Relaxed structures: Rh3In4

One point defect at a time was put into Rh3In4: Rh vacancy (14-fold site); In vacancy (7-fold site); In interstitial. The perfect cell has 28 atoms. Its lattice was held, and the atoms relaxed.

A neutral Rh vacancy (14-fold site) in Rh3In4 (R-3m), 28-atom cell, relaxed in r2SCAN:
{"group": "R-3m", "cell": {"a": 9.011, "c": 21.862}, "sites": [["In", "6c", 0, 0, 0.1267], ["In", "6c", 0, 0, 0.3779], ["In", "18h", 0.0058, 0.5029, 0.6208], ["In", "18h", 0.006, 0.503, 0.8716], ["Rh", "6c", 0, 0, 0.2537], ["Rh", "9e", 0, 0.5, 0], ["Rh", "18h", 0.0052, 0.5026, 0.2527]]}

A neutral Rh vacancy (14-fold site) in Rh3In4 (R-3m), 28-atom cell, relaxed in PBEsol:
{"group": "R-3m", "cell": {"a": 8.968, "c": 21.729}, "sites": [["In", "6c", 0, 0, 0.1267], ["In", "6c", 0, 0, 0.3783], ["In", "18h", 0.0059, 0.503, 0.8715], ["In", "18h", 0.0063, 0.5031, 0.6207], ["Rh", "6c", 0, 0, 0.254], ["Rh", "9e", 0, 0.5, 0], ["Rh", "18h", 0.0054, 0.5027, 0.2529]]}

A neutral In vacancy (7-fold site) in Rh3In4 (R-3m), 28-atom cell, relaxed in r2SCAN:
{"group": "R3m", "cell": {"a": 9.011, "c": 21.862}, "sites": [["In", "3a", 0, 0, 0.3712], ["In", "3a", 0, 0, 0.6294], ["In", "3a", 0, 0, 0.8795], ["In", "9b", 0.0056, 0.5028, 0.8765], ["In", "9b", 0.1672, 0.3344, 0.9614], ["In", "9b", 0.1673, 0.3345, 0.4538], ["In", "9b", 0.1748, 0.3496, 0.7079], ["Rh", "3a", 0, 0, 0.2452], ["Rh", "3a", 0, 0, 0.5022], ["Rh", "3a", 0, 0, 0.7522], ["Rh", "9b", 0.0021, 0.501, 0.2475], ["Rh", "9b", 0.0034, 0.5017, 0.5008], ["Rh", "9b", 0.1693, 0.3387, 0.0855]]}

A neutral In vacancy (7-fold site) in Rh3In4 (R-3m), 28-atom cell, relaxed in PBEsol:
{"group": "R3m", "cell": {"a": 8.968, "c": 21.729}, "sites": [["In", "3a", 0, 0, 0.3711], ["In", "3a", 0, 0, 0.6295], ["In", "3a", 0, 0, 0.8798], ["In", "9b", 0.005, 0.5025, 0.877], ["In", "9b", 0.1672, 0.3345, 0.4535], ["In", "9b", 0.1675, 0.335, 0.9615], ["In", "9b", 0.1748, 0.3495, 0.7076], ["Rh", "3a", 0, 0, 0.2445], ["Rh", "3a", 0, 0, 0.502], ["Rh", "3a", 0, 0, 0.7526], ["Rh", "9b", 0.0019, 0.5009, 0.2471], ["Rh", "9b", 0.0028, 0.5014, 0.5007], ["Rh", "9b", 0.1688, 0.3375, 0.086]]}

A neutral In interstitial in Rh3In4 (R-3m), 28-atom cell, relaxed in r2SCAN:
29
Lattice="-4.5056 2.6013 -7.2873 4.5056 2.6013 -7.2873 0 -5.2026 -7.2873" pbc="T T T"
In -0.216 -0.125 -19.087
Rh -0.075 -0.043 -16.414
In -2.353 -1.359 -15.924
In 2.183 -1.372 -15.622
In -0.096 2.576 -15.622
Rh 2.197 1.269 -14.678
Rh -0.186 -2.589 -14.55
Rh -2.336 1.134 -14.55
In 0.06 0.035 -13.76
In -2.258 -1.304 -12.956
Rh 2.164 -1.337 -12.848
Rh -0.076 2.542 -12.848
In 0.13 -2.804 -11.776
In 2.216 1.279 -11.834
In -2.364 1.514 -11.776
Rh -0.146 -0.084 -11.044
In -2.399 -1.385 -10.094
In 2.228 -1.304 -10.107
In -0.015 2.582 -10.107
Rh -0.099 -2.608 -9.133
Rh -2.308 1.218 -9.133
Rh 2.137 1.234 -9.11
In -0.059 -0.034 -8.28
In -0.18 -2.605 -6.395
In -2.346 1.146 -6.395
In 2.186 1.262 -6.424
Rh -0.081 -0.046 -5.586
In -0.155 -0.09 -2.833
Rh -0.006 -0.003 -0.017

A neutral In interstitial in Rh3In4 (R-3m), 28-atom cell, relaxed in PBEsol:
29
Lattice="-4.484 2.5889 -7.2431 4.484 2.5889 -7.2431 0 -5.1777 -7.2431" pbc="T T T"
In -0.216 -0.125 -18.972
Rh -0.073 -0.042 -16.309
In -2.344 -1.353 -15.837
In 2.173 -1.364 -15.533
In -0.095 2.564 -15.533
Rh 2.188 1.263 -14.589
Rh -0.182 -2.579 -14.466
Rh -2.325 1.132 -14.466
In 0.055 0.032 -13.673
In -2.248 -1.298 -12.883
Rh 2.15 -1.329 -12.776
Rh -0.076 2.526 -12.776
In 2.206 1.274 -11.761
In 0.126 -2.79 -11.701
In -2.353 1.504 -11.701
Rh -0.14 -0.081 -10.971
In -2.39 -1.38 -10.042
In 2.22 -1.299 -10.05
In -0.015 2.572 -10.05
Rh -0.101 -2.589 -9.069
Rh -2.293 1.207 -9.069
Rh 2.127 1.228 -9.052
In -0.057 -0.033 -8.228
Rh 4.475 2.583 -7.266
In 2.176 1.256 -6.376
In -0.175 -2.597 -6.344
In -2.337 1.146 -6.344
Rh -0.081 -0.047 -5.556
In -0.154 -0.089 -2.817
